Relaxed structures: AuNi3

In AuNi3, every Ni atom was replaced by Zn or Pd. Each began in the structure of AuNi3, and the atoms and the lattice relaxed within its symmetry.

AuNi3 (Pm-3m), spin-polarized, relaxed in AM05 (VASP):
{"group": "Pm-3m", "cell": {"a": 3.634}, "sites": [["Au", "1a", 0, 0, 0], ["Ni", "3c", 0, 0.5, 0.5]]}

AuNi3 (Pm-3m), spin-polarized, relaxed in MS-PBEl (VASP):
{"group": "Pm-3m", "cell": {"a": 3.649}, "sites": [["Au", "1a", 0, 0, 0], ["Ni", "3c", 0, 0.5, 0.5]]}

AuNi3 (Pm-3m), spin-polarized, relaxed in r2SCAN+rVV10 (our DFT code):
{"group": "Pm-3m", "cell": {"a": 3.648}, "sites": [["Au", "1a", 0, 0, 0], ["Ni", "3c", 0, 0.5, 0.5]]}

AuZn3 (Pm-3m), relaxed in r2SCAN (our DFT code):
{"group": "Pm-3m", "cell": {"a": 3.899}, "sites": [["Au", "1a", 0, 0, 0], ["Zn", "3c", 0, 0.5, 0.5]]}

AuZn3 (Pm-3m), relaxed in MS-PBEl (VASP):
{"group": "Pm-3m", "cell": {"a": 3.88}, "sites": [["Au", "1a", 0, 0, 0], ["Zn", "3c", 0, 0.5, 0.5]]}

AuZn3 (Pm-3m), relaxed in r2SCAN+rVV10 (our DFT code):
{"group": "Pm-3m", "cell": {"a": 3.879}, "sites": [["Au", "1a", 0, 0, 0], ["Zn", "3c", 0, 0.5, 0.5]]}

AuZn3 (Pm-3m), relaxed in HSE06 (our DFT code):
{"group": "Pm-3m", "cell": {"a": 3.939}, "sites": [["Au", "1a", 0, 0, 0], ["Zn", "3c", 0, 0.5, 0.5]]}

AuZn3 (Pm-3m), relaxed in HISS (our DFT code):
{"group": "Pm-3m", "cell": {"a": 3.921}, "sites": [["Au", "1a", 0, 0, 0], ["Zn", "3c", 0, 0.5, 0.5]]}

AuPd3 (Pm-3m), relaxed in AM05 (VASP):
{"group": "Pm-3m", "cell": {"a": 3.92}, "sites": [["Au", "1a", 0, 0, 0], ["Pd", "3c", 0, 0.5, 0.5]]}

AuPd3 (Pm-3m), relaxed in MS-PBEl (VASP):
{"group": "Pm-3m", "cell": {"a": 3.939}, "sites": [["Au", "1a", 0, 0, 0], ["Pd", "3c", 0, 0.5, 0.5]]}

AuPd3 (Pm-3m), relaxed in r2SCAN+rVV10 (our DFT code):
{"group": "Pm-3m", "cell": {"a": 3.941}, "sites": [["Au", "1a", 0, 0, 0], ["Pd", "3c", 0, 0.5, 0.5]]}

AuPd3 (Pm-3m), relaxed in HSE06 (our DFT code):
{"group": "Pm-3m", "cell": {"a": 3.964}, "sites": [["Au", "1a", 0, 0, 0], ["Pd", "3c", 0, 0.5, 0.5]]}

AuPd3 (Pm-3m), relaxed in HISS (our DFT code):
{"group": "Pm-3m", "cell": {"a": 3.963}, "sites": [["Au", "1a", 0, 0, 0], ["Pd", "3c", 0, 0.5, 0.5]]}

AuZn3 (Pm-3m), held on the lattice of AuNi3, relaxed in r2SCAN (our DFT code):
{"group": "Pm-3m", "cell": {"a": 3.663}, "sites": [["Au", "1a", 0, 0, 0], ["Zn", "3c", 0, 0.5, 0.5]]}

AuZn3 (Pm-3m), held on the lattice of AuNi3, relaxed in PBEsol (our DFT code):
{"group": "Pm-3m", "cell": {"a": 3.64}, "sites": [["Au", "1a", 0, 0, 0], ["Zn", "3c", 0, 0.5, 0.5]]}

AuZn3 (Pm-3m), held on the lattice of AuNi3, relaxed in AM05 (VASP):
{"group": "Pm-3m", "cell": {"a": 3.634}, "sites": [["Au", "1a", 0, 0, 0], ["Zn", "3c", 0, 0.5, 0.5]]}

AuZn3 (Pm-3m), held on the lattice of AuNi3, relaxed in MS-PBEl (VASP):
{"group": "Pm-3m", "cell": {"a": 3.649}, "sites": [["Au", "1a", 0, 0, 0], ["Zn", "3c", 0, 0.5, 0.5]]}

AuZn3 (Pm-3m), held on the lattice of AuNi3, relaxed in r2SCAN+rVV10 (our DFT code):
{"group": "Pm-3m", "cell": {"a": 3.648}, "sites": [["Au", "1a", 0, 0, 0], ["Zn", "3c", 0, 0.5, 0.5]]}

AuZn3 (Pm-3m), held on the lattice of AuNi3, relaxed in HSE06 (our DFT code):
{"group": "Pm-3m", "cell": {"a": 3.696}, "sites": [["Au", "1a", 0, 0, 0], ["Zn", "3c", 0, 0.5, 0.5]]}

AuZn3 (Pm-3m), held on the lattice of AuNi3, relaxed in HISS (our DFT code):
{"group": "Pm-3m", "cell": {"a": 3.694}, "sites": [["Au", "1a", 0, 0, 0], ["Zn", "3c", 0, 0.5, 0.5]]}
